Crystal record: Lu3Mn2Pb2Ge (Cmcm)

The starting structure is that of Tb3Ir2Ge3 (Cmcm), with Ir replaced by Mn, the Ge on one of its sites replaced by Pb, and Tb replaced by Lu.

Method
VASP relaxed the atoms and the lattice in PBE, with PBE PAW potentials (Mn_pv, Ge_d, Lu_3, Pb_d), a 520 eV cutoff, Gaussian smearing of 0.1 eV and 7×7×2 k-points along the computed cell's own vectors. The spins are collinear and spin–orbit coupling is left out, so no moment has an orbital part. An atom's moment is the part within a sphere round it, so the atoms' moments needn't add up to the cell's. In a test, such moments on V to Ni lay typically 0.2 to 0.4 μB from measured ordered moments. In a test, a search of spin orders like the one below ended with antiparallel spins for three in four known antiferromagnets, and with parallel ones for seven in eight ferromagnets.

Computing times, on virtual CPUs of a shared Intel Xeon server
Method | k-points | Work | Runs | Total CPU time
PBE (VASP) | 7×7×2 | 1 cell of 16 atoms, relaxed | 8 | 11 h
A total includes any relaxation, mostly from another method's geometry, and further runs for band edges, spin states, other properties or references, whose cells and meshes can differ.

The PBE formation energy is against the pure elements, each relaxed by the same method, and has no fitted corrections. In a test on known compounds, such values lay typically 0.05 eV per atom from measured enthalpies, and over 0.18 in one case of ten. It doesn't show whether the crystal is stable against other compounds.

Structure
The crystal is orthorhombic (Cmcm). Its 16-atom cell in JSON:
{"lattice_angstrom": [[2.1743, -5.4979, 0.0], [2.1743, 5.4979, 0.0], [0.0, 0.0, 14.9707]], "species": ["Mn", "Mn", "Mn", "Mn", "Ge", "Ge", "Lu", "Lu", "Lu", "Lu", "Lu", "Lu", "Pb", "Pb", "Pb", "Pb"], "fractional": [[0.7775, 0.2225, 0.3791], [0.2225, 0.7775, 0.6209], [0.7775, 0.2225, 0.1209], [0.2225, 0.7775, 0.8791], [0.3671, 0.6329, 0.75], [0.6329, 0.3671, 0.25], [0.933, 0.067, 0.8777], [0.067, 0.933, 0.1223], [0.933, 0.067, 0.6223], [0.067, 0.933, 0.3777], [0.6503, 0.3497, 0.75], [0.3497, 0.6503, 0.25], [0.632, 0.368, 0.9635], [0.368, 0.632, 0.0365], [0.632, 0.368, 0.5365], [0.368, 0.632, 0.4635]]}

Spin moments in μB, in the same order of atoms:
PBE: 3.16 −3.16 3.16 −3.16 0.04 −0.04 0.05 −0.05 0.05 −0.05 0.19 −0.19 0.00 0.00 0.00 0.00

Results
Net spin moment of the 16-atom cell: PBE gives 0.00 μB
Formation energy: PBE gives −0.253 eV/atom
Volume: PBE gives 22.37 Å³ per atom

In PBE the state given has antiparallel spins that cancel, and no gap or one of under 0.1 eV. Its spins started with sizes of 4 μB on Mn. The crystal was first relaxed from a start with parallel spins, and two other patterns of signs were then tried at that geometry. The lower lay 1 meV per atom of Mn below the first state, so it was relaxed in its turn and is the one given. The first had parallel spins, with a net moment of 11.69 μB for this cell. So small a difference leaves the true order open. The relaxation kept the symmetry of the atoms and their starting spins. Any distortions of under 0.02 Å were then averaged out.